Tetragonal Fe2Rh5Cu from first principles

Fe2Rh5Cu was derived from Fe2Rh5Ni (I4/mmm) by replacing Ni by Cu.

The geometry is from r2SCAN (VASP, 500 eV cutoff) under symmetry constraints. Values from PBEsol (VASP), the machine-learned potential MACE-MPA-0 and BEEF-vdW (VASP) follow a separate relaxation.

Computing times, on virtual CPUs of a shared Intel Xeon server
Method | k-points | One run
r2SCAN (VASP) | 6×6×4 | not given
PBEsol (VASP) | 6×6×4 | not given
BEEF-vdW (VASP) | 6×6×4 | not given
MACE-MPA-0 | n/a | under 1 s on 1 CPU
PBEsol+DMFT (w2dynamics) | 10×10×10 | 18 min on 16 CPUs
One run is the wall time to compute the 16-atom cell from scratch, at fixed geometry with those k-points, plus any analysis of its bands, orbitals and charges, which differs between methods. DMFT's k-points and times are for primitive cells, which can have fewer atoms, and one run covers its bands and all the iterations of its loop.

r2SCAN tends to overstate a metal's moments. BEEF-vdW is a GGA with nonlocal correlation for dispersion forces, fitted with surface chemistry in mind. The density of states is a broadened average over interpolated bands, and can be 20% or more from the value at the Fermi level itself. Bulk Fe2Rh5Cu was computed with one antiparallel order, which can lower its symmetry. At its relaxed geometry under PBEsol, the parallel order ends about 50 meV per magnetic atom higher, and no other order was tried.

Method | Formation energy (eV/atom) | Volume per atom (Å³) | Bulk modulus (GPa) | Density of states within 0.4 eV of E_F (states/eV per atom)
r2SCAN | −0.040 | 13.26 | n/a | 1.08
PBEsol | 0.018 | 12.85 | n/a | 1.22
MACE-MPA-0 | −0.008 | 13.72 | 211 | n/a
BEEF-vdW | −0.009 | 13.68 | n/a | 1.27

It has no band gap in r2SCAN, and the states at the Fermi level are mainly Rh d. Dynamical mean-field theory (PBEsol+DMFT in w2dynamics; U = 9.4 eV and J = 0.98 eV on Cu d; U = 6.6 eV and J = 0.82 eV on Fe d; U = 4.5 eV and J = 0.67 eV on Rh d) describes the paramagnet at 600 K. Such results depend on U and J. The paramagnet is a bad metal, in which d electrons of Fe scatter too strongly to form quasiparticles, so it has no mass enhancement. It has unscreened d moments of up to 2.5 μB.

At 0 K, MACE-MPA-0 finds no imaginary vibration in a supercell of 64 atoms.

Tetragonal, I4/mmm (No. 139), with a = 5.380 Å, c = 7.332 Å
Fe 4c (0, 1/2, 0)
Cu 2a (0, 0, 0)
Rh 2b (0, 0, 1/2), 8f (1/4, 1/4, 1/4)